Relaxed structures: Fe2Co5Ni2Si

Films of Fe2Co5Ni2Si with (110) faces were cut to different thicknesses. Each has the bulk's composition, and bare surfaces. Indices refer to the conventional cell of the ordered crystal (P4/mmm). The in-plane lattice was held at the bulk's, and all atoms relaxed.

Fe2Co5Ni2Si (P4/mmm), spin-polarized, relaxed in PBEsol (VASP):
{"group": "P4/mmm", "cell": {"a": 2.51, "c": 16.698}, "sites": [["Co", "1d", 0.5, 0.5, 0.5], ["Co", "2h", 0.5, 0.5, 0.0891], ["Co", "2h", 0.5, 0.5, 0.2974], ["Fe", "2g", 0, 0, 0.1926], ["Ni", "2g", 0, 0, 0.3984], ["Si", "1a", 0, 0, 0]]}

The (110) surface of Fe2Co5Ni2Si (P4/mmm), 3.5 Å film, spin-polarized, relaxed in PBEsol (VASP):
20
Lattice="16.7418 0 0 0 3.4673 0 0 0 14.7321" pbc="T T F"
Si 0 1.734 6.116
Fe 2.947 1.734 6.408
Fe 13.795 1.734 6.408
Co 1.339 0 6.505
Co 15.403 0 6.505
Co 4.699 0 6.63
Co 8.371 0 6.641
Co 12.043 0 6.63
Ni 6.538 1.734 6.586
Ni 10.204 1.734 6.586
Ni 6.538 0 8.146
Ni 10.204 0 8.146
Co 4.699 1.734 8.102
Co 8.371 1.734 8.091
Co 12.043 1.734 8.102
Co 1.339 1.734 8.227
Co 15.403 1.734 8.227
Fe 2.947 0 8.324
Fe 13.795 0 8.324
Si 0 0 8.616

The (110) surface of Fe2Co5Ni2Si (P4/mmm), 5.2 Å film, spin-polarized, relaxed in PBEsol (VASP):
30
Lattice="16.7418 0 0 0 3.4673 0 0 0 16.4643" pbc="T T F"
Si 0 1.734 6.148
Co 1.396 0 6.414
Co 15.345 0 6.414
Co 8.371 0 6.54
Fe 3.15 1.734 6.462
Ni 6.638 1.734 6.549
Ni 10.104 1.734 6.549
Fe 13.592 1.734 6.462
Co 4.848 0 6.573
Co 11.893 0 6.573
Si 0 0 8.232
Fe 3.096 0 8.232
Ni 6.639 0 8.232
Ni 10.103 0 8.232
Fe 13.646 0 8.232
Co 1.439 1.734 8.232
Co 4.926 1.734 8.232
Co 8.371 1.734 8.232
Co 11.816 1.734 8.232
Co 15.303 1.734 8.232
Co 4.848 0 9.891
Co 8.371 0 9.924
Co 11.893 0 9.891
Ni 6.638 1.734 9.916
Ni 10.104 1.734 9.916
Co 1.396 0 10.05
Co 15.345 0 10.05
Fe 3.15 1.734 10.002
Fe 13.592 1.734 10.002
Si 0 1.734 10.316

The (110) surface of Fe2Co5Ni2Si (P4/mmm), 6.9 Å film, spin-polarized, relaxed in PBEsol (VASP):
40
Lattice="16.7418 0 0 0 3.4673 0 0 0 18.1964" pbc="T T F"
Si 0 1.734 6.054
Co 1.408 0 6.323
Co 15.334 0 6.323
Fe 3.161 1.734 6.407
Fe 13.581 1.734 6.407
Co 4.866 0 6.579
Co 8.371 0 6.596
Co 11.876 0 6.579
Ni 6.616 1.734 6.57
Ni 10.126 1.734 6.57
Si 0 0 8.125
Fe 3.094 0 8.201
Ni 6.622 0 8.235
Ni 10.12 0 8.235
Fe 13.648 0 8.201
Co 1.425 1.734 8.161
Co 4.879 1.734 8.208
Co 8.371 1.734 8.189
Co 11.863 1.734 8.208
Co 15.316 1.734 8.161
Co 1.425 0 10.035
Co 4.879 0 9.988
Co 8.371 0 10.007
Co 11.863 0 9.988
Co 15.316 0 10.035
Fe 3.094 1.734 9.995
Ni 6.622 1.734 9.962
Ni 10.12 1.734 9.962
Fe 13.648 1.734 9.995
Si 0 1.734 10.071
Ni 6.616 0 11.627
Ni 10.126 0 11.627
Co 4.866 1.734 11.617
Co 8.371 1.734 11.6
Co 11.876 1.734 11.617
Fe 3.161 0 11.79
Fe 13.581 0 11.79
Co 1.408 1.734 11.874
Co 15.334 1.734 11.874
Si 0 0 12.142
